Relaxed structures: In6NP2As3

In In6NP2As3, every In atom was replaced by Al or Ga. Each began in the structure of In6NP2As3, and the atoms and the lattice relaxed within its symmetry.

In6NP2As3 (P3m1), relaxed in optPBE-vdW (VASP):
{"group": "P3m1", "cell": {"a": 4.212, "c": 20.708}, "sites": [["As", "1a", 0, 0, 0.8339], ["As", "1c", "2/3", "1/3", 0.179], ["As", "1c", "2/3", "1/3", 0.6564], ["In", "1a", 0, 0, 0.2287], ["In", "1a", 0, 0, 0.7049], ["In", "1b", "1/3", "2/3", 0.3597], ["In", "1b", "1/3", "2/3", 0.8828], ["In", "1c", "2/3", "1/3", 0.0502], ["In", "1c", "2/3", "1/3", 0.5269], ["N", "1a", 0, 0, 0.3346], ["P", "1b", "1/3", "2/3", 0.0074], ["P", "1b", "1/3", "2/3", 0.4853]]}

In6NP2As3 (P3m1), relaxed in r2SCAN+SOC (our DFT code):
{"group": "P3m1", "cell": {"a": 4.146, "c": 20.371}, "sites": [["As", "1a", 0, 0, 0.8338], ["As", "1c", "2/3", "1/3", 0.1793], ["As", "1c", "2/3", "1/3", 0.6565], ["In", "1a", 0, 0, 0.2285], ["In", "1a", 0, 0, 0.7049], ["In", "1b", "1/3", "2/3", 0.3595], ["In", "1b", "1/3", "2/3", 0.8825], ["In", "1c", "2/3", "1/3", 0.0505], ["In", "1c", "2/3", "1/3", 0.5272], ["N", "1a", 0, 0, 0.3348], ["P", "1b", "1/3", "2/3", 0.0075], ["P", "1b", "1/3", "2/3", 0.4852]]}

Al6NP2As3 (P3m1), unstable to distortion according to a learned potential, relaxed in r2SCAN (our DFT code):
{"group": "P3m1", "cell": {"a": 3.829, "c": 18.782}, "sites": [["Al", "1a", 0, 0, 0.2322], ["Al", "1a", 0, 0, 0.7042], ["Al", "1b", "1/3", "2/3", 0.3576], ["Al", "1b", "1/3", "2/3", 0.8829], ["Al", "1c", "2/3", "1/3", 0.052], ["Al", "1c", "2/3", "1/3", 0.5254], ["As", "1a", 0, 0, 0.8342], ["As", "1c", "2/3", "1/3", 0.182], ["As", "1c", "2/3", "1/3", 0.6556], ["N", "1a", 0, 0, 0.3323], ["P", "1b", "1/3", "2/3", 0.0089], ["P", "1b", "1/3", "2/3", 0.4827]]}

Al6NP2As3 (P3m1), unstable to distortion according to a learned potential, relaxed in PBEsol (our DFT code):
{"group": "P3m1", "cell": {"a": 3.823, "c": 18.784}, "sites": [["Al", "1a", 0, 0, 0.2328], ["Al", "1a", 0, 0, 0.7041], ["Al", "1b", "1/3", "2/3", 0.357], ["Al", "1b", "1/3", "2/3", 0.8833], ["Al", "1c", "2/3", "1/3", 0.0522], ["Al", "1c", "2/3", "1/3", 0.525], ["As", "1a", 0, 0, 0.8341], ["As", "1c", "2/3", "1/3", 0.1822], ["As", "1c", "2/3", "1/3", 0.6551], ["N", "1a", 0, 0, 0.333], ["P", "1b", "1/3", "2/3", 0.009], ["P", "1b", "1/3", "2/3", 0.4822]]}

Ga6NP2As3 (P3m1), unstable to distortion according to a learned potential, relaxed in r2SCAN (our DFT code):
{"group": "P3m1", "cell": {"a": 3.839, "c": 18.76}, "sites": [["As", "1a", 0, 0, 0.8345], ["As", "1c", "2/3", "1/3", 0.1799], ["As", "1c", "2/3", "1/3", 0.657], ["Ga", "1a", 0, 0, 0.2292], ["Ga", "1a", 0, 0, 0.7047], ["Ga", "1b", "1/3", "2/3", 0.3595], ["Ga", "1b", "1/3", "2/3", 0.8825], ["Ga", "1c", "2/3", "1/3", 0.0501], ["Ga", "1c", "2/3", "1/3", 0.5267], ["N", "1a", 0, 0, 0.3329], ["P", "1b", "1/3", "2/3", 0.0077], ["P", "1b", "1/3", "2/3", 0.4852]]}

Ga6NP2As3 (P3m1), unstable to distortion according to a learned potential, relaxed in PBEsol (our DFT code):
{"group": "P3m1", "cell": {"a": 3.83, "c": 18.757}, "sites": [["As", "1a", 0, 0, 0.8343], ["As", "1c", "2/3", "1/3", 0.1798], ["As", "1c", "2/3", "1/3", 0.6567], ["Ga", "1a", 0, 0, 0.2299], ["Ga", "1a", 0, 0, 0.7046], ["Ga", "1b", "1/3", "2/3", 0.3591], ["Ga", "1b", "1/3", "2/3", 0.8827], ["Ga", "1c", "2/3", "1/3", 0.0502], ["Ga", "1c", "2/3", "1/3", 0.5263], ["N", "1a", 0, 0, 0.3335], ["P", "1b", "1/3", "2/3", 0.0077], ["P", "1b", "1/3", "2/3", 0.4851]]}

Ga6NP2As3 (P3m1), unstable to distortion according to a learned potential, relaxed in optPBE-vdW (VASP):
{"group": "P3m1", "cell": {"a": 3.903, "c": 19.087}, "sites": [["As", "1a", 0, 0, 0.8347], ["As", "1c", "2/3", "1/3", 0.1797], ["As", "1c", "2/3", "1/3", 0.6569], ["Ga", "1a", 0, 0, 0.2296], ["Ga", "1a", 0, 0, 0.7047], ["Ga", "1b", "1/3", "2/3", 0.3595], ["Ga", "1b", "1/3", "2/3", 0.8828], ["Ga", "1c", "2/3", "1/3", 0.0498], ["Ga", "1c", "2/3", "1/3", 0.5263], ["N", "1a", 0, 0, 0.3328], ["P", "1b", "1/3", "2/3", 0.0077], ["P", "1b", "1/3", "2/3", 0.4854]]}

Ga6NP2As3 (P3m1), unstable to distortion according to a learned potential, relaxed in r2SCAN+SOC (our DFT code):
{"group": "P3m1", "cell": {"a": 3.839, "c": 18.759}, "sites": [["As", "1a", 0, 0, 0.8345], ["As", "1c", "2/3", "1/3", 0.1799], ["As", "1c", "2/3", "1/3", 0.657], ["Ga", "1a", 0, 0, 0.2292], ["Ga", "1a", 0, 0, 0.7047], ["Ga", "1b", "1/3", "2/3", 0.3595], ["Ga", "1b", "1/3", "2/3", 0.8825], ["Ga", "1c", "2/3", "1/3", 0.0501], ["Ga", "1c", "2/3", "1/3", 0.5267], ["N", "1a", 0, 0, 0.333], ["P", "1b", "1/3", "2/3", 0.0077], ["P", "1b", "1/3", "2/3", 0.4853]]}
